Bi2In2GaSbSe9 (Cm)

Bi2In2GaSbSe9 was built from Bi2In2Sb2Te9 (C2/m; itself made from Sb2Te3 by substitution) by replacing Te by Se, then replacing 50% of the Sb by Ga in an ordered pattern.

How was it computed?
The geometry is from HSE06+D3 (VASP, 450 eV cutoff) under symmetry constraints. Values from r2SCAN+D3(BJ) (VASP) follow a separate relaxation.

Computing times, on virtual CPUs of a shared Intel Xeon server
Method | k-points | One run
HSE06+D3 (VASP) | 3×2×3 | 17 min on 16 CPUs
r2SCAN+D3(BJ) (VASP) | 6×3×6 | 4.1 min on 8 CPUs
r2SCAN+D4 (VASP) | 6×3×6 | 12 min on 4 CPUs
mTASK (VASP) | 6×3×6 | 24 min on 4 CPUs
Hartree-Fock (VASP) | 3×2×3 | 17 min on 16 CPUs
One run is the wall time to compute the 15-atom cell from scratch, at fixed geometry with those k-points, plus any analysis of its bands, orbitals and charges, which differs between methods. Semilocal runs correct the energies, forces and stresses of HSE06+D3 (VASP) for a coarse k-mesh, and a single run's time leaves them out.

Spin-orbit coupling is left out of the properties listed below, though the crystal holds Bi and Sb. HSE06+D3 (VASP): In tests on layered crystals, this functional mostly had a layer's own lattice within 1%, but put the layers 2 to 3% too far apart. The HSE06+D3 k-mesh is coarse, which can put its gap about 0.1 eV off.

What does the calculation predict?
Method | Band gap (eV) | Formation energy (eV/atom) | Volume per atom (Å³) | Harmonic-mean electron mass (m_e)
HSE06+D3 | 0.93 | n/a | 26.75 | n/a
r2SCAN+D3(BJ) | 0.63 | −0.495 | 26.52 | 0.187

Hartree-Fock typically makes a semiconductor's gap 5.9 eV too wide. Hartree-Fock in the program VASP disagrees on the band gap, giving 5.83 eV. Rev-vdW-DF2 in the program Quantum ESPRESSO disagrees on the band gap, giving 0.19 eV.

What is known of its stability?
At 0 K, the machine-learned potential PET-OMat-S+D3(BJ) finds a vibration that is very soft or unstable.

Where are the atoms?
data_Bi2In2GaSbSe9
_symmetry_space_group_name_H-M 'Cm'
_symmetry_Int_Tables_number 8
_cell_length_a 21.095
_cell_length_b 3.906
_cell_length_c 9.965
_cell_angle_alpha 90
_cell_angle_beta 102.21
_cell_angle_gamma 90
loop_
_atom_site_label
_atom_site_fract_x
_atom_site_fract_y
_atom_site_fract_z
In1 0.6375 0 0.2015
In2 0.371 0 0.8134
Ga1 0.9767 0 0.1954
Sb1 0.0286 0 0.8074
Se1 0.5642 0 0.6522
Se2 0.7612 0 0.3544
Se3 0.8315 0 0.9773
Se4 0.9076 0 0.6613
Se5 0.0884 0 0.3308
Se6 0.1615 0 0.0206
Se7 0.244 0 0.6515
Se8 0.4342 0 0.319
Se9 0.4892 0 0.0152
Bi1 0.7022 0 0.8071
Bi2 0.3021 0 0.193